Computed properties of Cd2Zn2Se2TeS (P3m1)

Cd2Zn2Se2TeS was derived from CdZnSeTe (P3m1; itself made from CdSe by substitution) by making a 1 + 1 superlattice of Te and S (0001) planes (on the ordered crystal's own axes).

How was it computed?
The geometry is from PBEsol (GPAW, 550 eV cutoff) under symmetry constraints. Single-point runs followed with the hybrid HSE06@PBE (GPAW). Values from the machine-learned potential MACE-MPA-0+D3(BJ) follow a separate relaxation.

Computing times, on virtual CPUs of a shared server
Method | k-points | One run
PBEsol (GPAW) | 8×8×2 | 2.3 min on 2 CPUs
r2SCAN (VASP) | 8×8×2 | not given
HSE06@PBE (GPAW) | 4×4×1 | 58 s on 2 CPUs
MACE-MPA-0+D3(BJ) | n/a | under 1 s on 1 CPU
One run is the wall time to compute the 8-atom cell from scratch, at fixed geometry with those k-points, plus any analysis of its bands, orbitals and charges, which differs between methods.

Spin-orbit coupling is left out of the properties listed below, though the crystal holds Te. The formation energy's elemental references include the S8 molecule.

Where are the atoms?
The crystal is trigonal (P3m1). Its primitive cell in POSCAR format:
Cd2Zn2Se2TeS
1.0
4.1568 0 0
-2.0784 3.5999 0
0 0 13.7149
Zn Se Cd S Te
2 2 2 1 1
Direct
0 0 0.2396
0 0 0.7626
0 0 0.4174
0 0 0.9398
0.6667 0.3333 0.4903
0.6667 0.3333 0.0128
0.6667 0.3333 0.1962
0.6667 0.3333 0.6929

What does the calculation predict?
Property | Method and value
Band gap (eV) | PBEsol gives 0.36, HSE06@PBE gives 1.24
Formation energy (eV/atom) | PBEsol gives −0.537, MACE-MPA-0+D3(BJ) gives −0.554
Volume per atom (Å³) | PBEsol gives 25.65, MACE-MPA-0+D3(BJ) gives 26.29
Bulk modulus (GPa) | MACE-MPA-0+D3(BJ) gives 51
Harmonic-mean electron mass (m_e) | PBEsol gives 0.079
Harmonic-mean hole mass (m_e) | PBEsol gives 0.19

In PBEsol the gap is direct in this ordered cell; the valence edge is mainly Te p.

What is known of its stability?
At 0 K, MACE-MPA-0+D3(BJ) finds no imaginary vibration in a supercell of 32 atoms.